Relaxed structures: Pt4Sn3Si3

In Pt4Sn3Si3, every Sn atom was replaced by Ge or Pb. Each began in the structure of Pt4Sn3Si3, and the atoms and the lattice relaxed within its symmetry.

Pt4Ge3Si3 (P-6m2), held on the lattice of Pt4Sn3Si3, relaxed in PBE (VASP):
{"group": "P-6m2", "cell": {"a": 4.167, "c": 12.937}, "sites": [["Ge", "1a", 0, 0, 0], ["Ge", "2h", "1/3", "2/3", 0.319], ["Pt", "2h", "1/3", "2/3", 0.1148], ["Pt", "2i", "2/3", "1/3", 0.3907], ["Si", "1b", 0, 0, 0.5], ["Si", "2i", "2/3", "1/3", 0.1824]]}
